Relaxed structures: BaSe

Biaxial strain was applied to BaSe in the (001) plane. Positive strain is tensile. The atoms and the rest of the lattice relaxed, so that the only stress is the imposed one.

BaSe (Fm-3m), relaxed in r2SCAN+D4 (VASP):
{"group": "Fm-3m", "cell": {"a": 6.626}, "sites": [["Ba", "4a", 0, 0, 0], ["Se", "4b", 0, 0, 0.5]]}

BaSe (Fm-3m), -1% biaxial strain in the (001) plane, relaxed in PBEsol (Quantum ESPRESSO):
{"group": "I4/mmm", "cell": {"a": 4.591, "c": 6.577}, "sites": [["Ba", "2a", 0, 0, 0], ["Se", "2b", 0, 0, 0.5]]}

BaSe (Fm-3m), -1% biaxial strain in the (001) plane, relaxed in r2SCAN+D4 (VASP):
{"group": "I4/mmm", "cell": {"a": 4.638, "c": 6.646}, "sites": [["Ba", "2a", 0, 0, 0], ["Se", "2b", 0, 0, 0.5]]}

BaSe (Fm-3m), -0.5% biaxial strain in the (001) plane, relaxed in PBEsol (Quantum ESPRESSO):
{"group": "I4/mmm", "cell": {"a": 4.614, "c": 6.568}, "sites": [["Ba", "2a", 0, 0, 0], ["Se", "2b", 0, 0, 0.5]]}

BaSe (Fm-3m), -0.5% biaxial strain in the (001) plane, relaxed in r2SCAN+D4 (VASP):
{"group": "I4/mmm", "cell": {"a": 4.662, "c": 6.636}, "sites": [["Ba", "2a", 0, 0, 0], ["Se", "2b", 0, 0, 0.5]]}

BaSe (Fm-3m), +0.5% biaxial strain in the (001) plane, relaxed in PBEsol (Quantum ESPRESSO):
{"group": "I4/mmm", "cell": {"a": 4.66, "c": 6.548}, "sites": [["Ba", "2a", 0, 0, 0], ["Se", "2b", 0, 0, 0.5]]}

BaSe (Fm-3m), +0.5% biaxial strain in the (001) plane, relaxed in r2SCAN+D4 (VASP):
{"group": "I4/mmm", "cell": {"a": 4.709, "c": 6.616}, "sites": [["Ba", "2a", 0, 0, 0], ["Se", "2b", 0, 0, 0.5]]}

BaSe (Fm-3m), +1% biaxial strain in the (001) plane, relaxed in PBEsol (Quantum ESPRESSO):
{"group": "I4/mmm", "cell": {"a": 4.684, "c": 6.539}, "sites": [["Ba", "2a", 0, 0, 0], ["Se", "2b", 0, 0, 0.5]]}

BaSe (Fm-3m), +1% biaxial strain in the (001) plane, relaxed in r2SCAN+D4 (VASP):
{"group": "I4/mmm", "cell": {"a": 4.732, "c": 6.606}, "sites": [["Ba", "2a", 0, 0, 0], ["Se", "2b", 0, 0, 0.5]]}

BaSe (Fm-3m), +1% biaxial strain in the (001) plane, other dimensions held, relaxed in PBEsol (Quantum ESPRESSO):
{"group": "I4/mmm", "cell": {"a": 4.684, "c": 6.558}, "sites": [["Ba", "2a", 0, 0, 0], ["Se", "2b", 0, 0, 0.5]]}

BaSe (Fm-3m), +1% biaxial strain in the (001) plane, other dimensions held, relaxed in r2SCAN+D4 (VASP):
{"group": "I4/mmm", "cell": {"a": 4.732, "c": 6.626}, "sites": [["Ba", "2a", 0, 0, 0], ["Se", "2b", 0, 0, 0.5]]}
